Relaxed structures: Pt3Pd3Ge2Si

In Pt3Pd3Ge2Si, every Pt atom was replaced by Ru or Ir. Each began in the structure of Pt3Pd3Ge2Si, and the atoms and the lattice relaxed within its symmetry.

Ru3Pd3Ge2Si (P-6), relaxed in PBEsol:
{"group": "P-6", "cell": {"a": 6.321, "c": 3.727}, "sites": [["Ge", "1b", 0, 0, 0.5], ["Ge", "1c", "1/3", "2/3", 0], ["Pd", "3k", 0.4199, 0.3895, 0.5], ["Ru", "3j", 0.0018, 0.2604, 0], ["Si", "1e", "2/3", "1/3", 0]]}

Ir3Pd3Ge2Si (P-6), relaxed in PBEsol:
{"group": "P-6", "cell": {"a": 6.341, "c": 3.769}, "sites": [["Ge", "1b", 0, 0, 0.5], ["Ge", "1c", "1/3", "2/3", 0], ["Ir", "3j", 0.2654, 0.0046, 0], ["Pd", "3k", 0.4166, 0.3974, 0.5], ["Si", "1e", "2/3", "1/3", 0]]}
